Relaxed structures: Ta3NbC4

The Nb and Ta atoms of Ta3NbC4 were arranged in different patterns on the sites that they share. All patterns used one cell of 16 atoms with 8 of these sites, and the atoms and the lattice relaxed.

Ta3NbC4 (P-1), C2/m order with 42% unlike pairs, relaxed in PBE (VASP):
{"group": "P-1", "cell": {"a": 3.168, "b": 5.486, "c": 5.488, "alpha": 99.6, "beta": 90.03, "gamma": 106.76}, "sites": [["C", "2i", 0.1255, 0.2512, 0.3773], ["C", "2i", 0.3737, 0.7474, 0.1266], ["Nb", "1a", 0, 0, 0], ["Ta", "1f", 0.5, 0, 0.5], ["Ta", "2i", 0.2513, 0.5025, 0.7515]]}

Ta3NbC4 (P2/m), relaxed in PBE (VASP):
{"group": "P2/m", "cell": {"a": 5.488, "b": 3.167, "c": 5.489, "beta": 109.49}, "sites": [["C", "2m", 0.2476, 0, 0.2477], ["C", "2n", 0.2488, 0.5, 0.7511], ["Nb", "1h", 0.5, 0.5, 0.5], ["Ta", "1b", 0, 0.5, 0], ["Ta", "1c", 0, 0, 0.5], ["Ta", "1d", 0.5, 0, 0]]}
